Monoclinic LaAu2Sn2 from first principles

LaAu2Sn2 was modelled from BaAu2Sb2 (P21/m) by replacing Sb by Sn, then replacing Ba by La.

Structure relaxed by r2SCAN in our DFT code. Relaxed separately: PBEsol (our DFT code), the machine-learned potential PET-OMat-S and BEEF-vdW (VASP).

Computing times, on virtual CPUs of a shared AMD EPYC server
Method | k-points | One run
r2SCAN (our DFT code) | 6×7×3 | 72 s on 1 CPU
PBEsol (our DFT code) | 6×7×3 | 47 s on 1 CPU
BEEF-vdW (VASP) | 6×7×3 | not given
TPSS (VASP) | 6×7×3 | not given
HSE06 (our DFT code) | 6×7×3 | 55 s on 6 CPUs
PET-OMat-S | n/a | under 1 s on 1 CPU
One run is the wall time to compute the 10-atom cell from scratch, at fixed geometry with those k-points, plus any analysis of its bands, orbitals and charges, which differs between methods.

BEEF-vdW is a GGA with nonlocal correlation for dispersion forces, fitted with surface chemistry in mind. The density of states is a broadened average over interpolated bands, and can be 20% or more from the value at the Fermi level itself.

The crystal is monoclinic (P21/m). Its primitive cell in extended XYZ format, in Å:
10
Lattice="4.683 0 -0.0102 0 4.6946 0 -0.2091 0 11.148" pbc="T T T"
Sn 1.217 3.521 9.734
Sn 3.257 1.174 1.404
Sn 3.26 3.521 5.506
Sn 1.214 1.174 5.631
La 1.091 3.521 2.659
La 3.383 1.174 8.479
Au 0.791 3.521 7.112
Au 3.683 1.174 4.026
Au 3.756 3.521 0.056
Au 0.718 1.174 11.082

Property | Method and value
Formation energy (eV/atom) | r2SCAN gives −0.675, PBEsol gives −0.666, PET-OMat-S gives −0.650, BEEF-vdW gives −0.564
Volume per atom (Å³) | r2SCAN gives 24.51, PBEsol gives 23.86, PET-OMat-S gives 25.04, BEEF-vdW gives 25.80
Bulk modulus (GPa) | PBEsol gives 90, PET-OMat-S gives 75
Density of states at E_F (states/eV per atom) | r2SCAN gives 0.35, PBEsol gives 0.40, BEEF-vdW gives 0.41
Highest phonon at Γ (cm⁻¹) | r2SCAN gives 180, PET-OMat-S gives 177

It has no band gap in r2SCAN. It has none in HSE06 either. With 9×9×4 k-points in place of 6×7×3, r2SCAN gives a density of states at E_F of 0.38 states/eV per atom.

At 0 K, r2SCAN finds no imaginary vibration at the zone centre.